Relaxed structures: AuSn

Hydrostatic pressure was applied to AuSn. The atoms and the lattice relaxed at each pressure.

AuSn (P63/mmc), relaxed in revTPSS (VASP):
{"group": "P6_3/mmc", "cell": {"a": 4.327, "c": 5.539}, "sites": [["Au", "2a", 0, 0, 0], ["Sn", "2c", "1/3", "2/3", 0.25]]}

AuSn (P63/mmc), relaxed in PBE (SIESTA):
{"group": "P6_3/mmc", "cell": {"a": 4.417, "c": 5.699}, "sites": [["Au", "2a", 0, 0, 0], ["Sn", "2c", "1/3", "2/3", 0.25]]}

AuSn (P63/mmc), at 1 GPa, relaxed in revTPSS (VASP):
{"group": "P6_3/mmc", "cell": {"a": 4.31, "c": 5.525}, "sites": [["Au", "2a", 0, 0, 0], ["Sn", "2c", "1/3", "2/3", 0.25]]}

AuSn (P63/mmc), at 1 GPa, relaxed in PBE (SIESTA):
{"group": "P6_3/mmc", "cell": {"a": 4.396, "c": 5.682}, "sites": [["Au", "2a", 0, 0, 0], ["Sn", "2c", "1/3", "2/3", 0.25]]}

AuSn (P63/mmc), at 2 GPa, relaxed in PBEsol (VASP):
{"group": "P6_3/mmc", "cell": {"a": 4.302, "c": 5.51}, "sites": [["Au", "2a", 0, 0, 0], ["Sn", "2c", "1/3", "2/3", 0.25]]}

AuSn (P63/mmc), at 2 GPa, relaxed in revTPSS (VASP):
{"group": "P6_3/mmc", "cell": {"a": 4.293, "c": 5.511}, "sites": [["Au", "2a", 0, 0, 0], ["Sn", "2c", "1/3", "2/3", 0.25]]}

AuSn (P63/mmc), at 2 GPa, relaxed in PBE (SIESTA):
{"group": "P6_3/mmc", "cell": {"a": 4.378, "c": 5.662}, "sites": [["Au", "2a", 0, 0, 0], ["Sn", "2c", "1/3", "2/3", 0.25]]}

AuSn (P63/mmc), at 4 GPa, relaxed in PBEsol (VASP):
{"group": "P6_3/mmc", "cell": {"a": 4.272, "c": 5.485}, "sites": [["Au", "2a", 0, 0, 0], ["Sn", "2c", "1/3", "2/3", 0.25]]}

AuSn (P63/mmc), at 4 GPa, relaxed in LDA (Quantum ESPRESSO):
{"group": "P6_3/mmc", "cell": {"a": 4.232, "c": 5.448}, "sites": [["Au", "2a", 0, 0, 0], ["Sn", "2c", "1/3", "2/3", 0.25]]}

AuSn (P63/mmc), at 4 GPa, relaxed in revTPSS (VASP):
{"group": "P6_3/mmc", "cell": {"a": 4.263, "c": 5.488}, "sites": [["Au", "2a", 0, 0, 0], ["Sn", "2c", "1/3", "2/3", 0.25]]}

AuSn (P63/mmc), at 4 GPa, relaxed in PBE (SIESTA):
{"group": "P6_3/mmc", "cell": {"a": 4.342, "c": 5.631}, "sites": [["Au", "2a", 0, 0, 0], ["Sn", "2c", "1/3", "2/3", 0.25]]}
